Relaxed structures: Ge2SiC

In Ge2SiC, one Si atom in 9 was replaced by Mg, Al or P. All runs used one cell of 36 atoms, in which the atoms and the lattice relaxed.

Mg substituting for Si in Ge2SiC (P3m1), 1 in 9, relaxed in PBEsol (GPAW):
{"group": "R3m", "cell": {"a": 10.476, "c": 18.406}, "sites": [["C", "3a", 0, 0, 0.0311], ["C", "3a", 0, 0, 0.3595], ["C", "3a", 0, 0, 0.7196], ["C", "18c", 0.0043, 0.3365, 0.3632], ["Ge", "9b", 0.2122, 0.1061, 0.5243], ["Ge", "9b", 0.2205, 0.4409, 0.8658], ["Ge", "9b", 0.2207, 0.4415, 0.5371], ["Ge", "9b", 0.2214, 0.4428, 0.7304], ["Ge", "9b", 0.2217, 0.4435, 0.0592], ["Ge", "9b", 0.222, 0.111, 0.7374], ["Mg", "3a", 0, 0, 0.6096], ["Si", "3a", 0, 0, 0.2554], ["Si", "3a", 0, 0, 0.9271], ["Si", "18c", 0.011, 0.3402, 0.2593]]}

Al substituting for Si in Ge2SiC (P3m1), 1 in 9, relaxed in PBEsol (GPAW):
{"group": "R3m", "cell": {"a": 10.574, "c": 18.164}, "sites": [["Al", "3a", 0, 0, 0.5989], ["C", "3a", 0, 0, 0.0313], ["C", "3a", 0, 0, 0.3627], ["C", "3a", 0, 0, 0.7066], ["C", "18c", 0.0019, 0.3348, 0.364], ["Ge", "9b", 0.2206, 0.1103, 0.5297], ["Ge", "9b", 0.2215, 0.443, 0.8668], ["Ge", "9b", 0.2216, 0.4431, 0.5352], ["Ge", "9b", 0.2217, 0.1108, 0.7339], ["Ge", "9b", 0.2218, 0.4437, 0.731], ["Ge", "9b", 0.222, 0.4439, 0.0625], ["Si", "3a", 0, 0, 0.2577], ["Si", "3a", 0, 0, 0.9261], ["Si", "18c", 0.0041, 0.3359, 0.2592]]}

P substituting for Si in Ge2SiC (P3m1), 1 in 9, relaxed in PBEsol (GPAW):
{"group": "R3m", "cell": {"a": 10.641, "c": 17.959}, "sites": [["C", "3a", 0, 0, 0.0319], ["C", "3a", 0, 0, 0.3658], ["C", "3a", 0, 0, 0.6928], ["C", "18c", 0.0007, 0.3326, 0.0319], ["Ge", "9b", 0.2201, 0.1101, 0.866], ["Ge", "9b", 0.2208, 0.4417, 0.2023], ["Ge", "9b", 0.2212, 0.1106, 0.2011], ["Ge", "9b", 0.2214, 0.1107, 0.0653], ["Ge", "9b", 0.2216, 0.4432, 0.3961], ["Ge", "9b", 0.222, 0.111, 0.3983], ["P", "3a", 0, 0, 0.5892], ["Si", "3a", 0, 0, 0.2597], ["Si", "3a", 0, 0, 0.9259], ["Si", "18c", 0.0029, 0.3361, 0.5926]]}
